Relaxed structures: Ni3In

In Ni3In, one In atom in 8 was replaced by V or W. All runs used one cell of 32 atoms, in which the atoms and the lattice relaxed.

Ni3In (Pm-3m), spin-polarized, relaxed in r2SCAN+rVV10:
{"group": "Pm-3m", "cell": {"a": 3.684}, "sites": [["In", "1a", 0, 0, 0], ["Ni", "3c", 0, 0.5, 0.5]]}

V substituting for In in Ni3In (Pm-3m), 1 in 8, spin-polarized, relaxed in r2SCAN:
{"group": "Pm-3m", "cell": {"a": 7.349}, "sites": [["In", "1b", 0.5, 0.5, 0.5], ["In", "3c", 0, 0.5, 0.5], ["In", "3d", 0, 0, 0.5], ["Ni", "12i", 0, 0.2415, 0.2415], ["Ni", "12j", 0.2493, 0.2493, 0.5], ["V", "1a", 0, 0, 0]]}

V substituting for In in Ni3In (Pm-3m), 1 in 8, spin-polarized, relaxed in PBEsol:
{"group": "Pm-3m", "cell": {"a": 7.32}, "sites": [["In", "1b", 0.5, 0.5, 0.5], ["In", "3c", 0, 0.5, 0.5], ["In", "3d", 0, 0, 0.5], ["Ni", "12i", 0, 0.2415, 0.2415], ["Ni", "12j", 0.2491, 0.2491, 0.5], ["V", "1a", 0, 0, 0]]}

V substituting for In in Ni3In (Pm-3m), 1 in 8, spin-polarized, relaxed in r2SCAN+rVV10:
{"group": "Pm-3m", "cell": {"a": 7.321}, "sites": [["In", "1b", 0.5, 0.5, 0.5], ["In", "3c", 0, 0.5, 0.5], ["In", "3d", 0, 0, 0.5], ["Ni", "12i", 0, 0.2417, 0.2417], ["Ni", "12j", 0.2493, 0.2493, 0.5], ["V", "1a", 0, 0, 0]]}

W substituting for In in Ni3In (Pm-3m), 1 in 8, spin-polarized, relaxed in r2SCAN:
{"group": "Pm-3m", "cell": {"a": 7.363}, "sites": [["In", "1b", 0.5, 0.5, 0.5], ["In", "3c", 0, 0.5, 0.5], ["In", "3d", 0, 0, 0.5], ["Ni", "12i", 0, 0.2432, 0.2432], ["Ni", "12j", 0.2496, 0.2496, 0.5], ["W", "1a", 0, 0, 0]]}

W substituting for In in Ni3In (Pm-3m), 1 in 8, spin-polarized, relaxed in PBEsol:
{"group": "Pm-3m", "cell": {"a": 7.335}, "sites": [["In", "1b", 0.5, 0.5, 0.5], ["In", "3c", 0, 0.5, 0.5], ["In", "3d", 0, 0, 0.5], ["Ni", "12i", 0, 0.2435, 0.2435], ["Ni", "12j", 0.2495, 0.2495, 0.5], ["W", "1a", 0, 0, 0]]}

W substituting for In in Ni3In (Pm-3m), 1 in 8, spin-polarized, relaxed in r2SCAN+rVV10:
{"group": "Pm-3m", "cell": {"a": 7.335}, "sites": [["In", "1b", 0.5, 0.5, 0.5], ["In", "3c", 0, 0.5, 0.5], ["In", "3d", 0, 0, 0.5], ["Ni", "12i", 0, 0.2435, 0.2435], ["Ni", "12j", 0.2496, 0.2496, 0.5], ["W", "1a", 0, 0, 0]]}
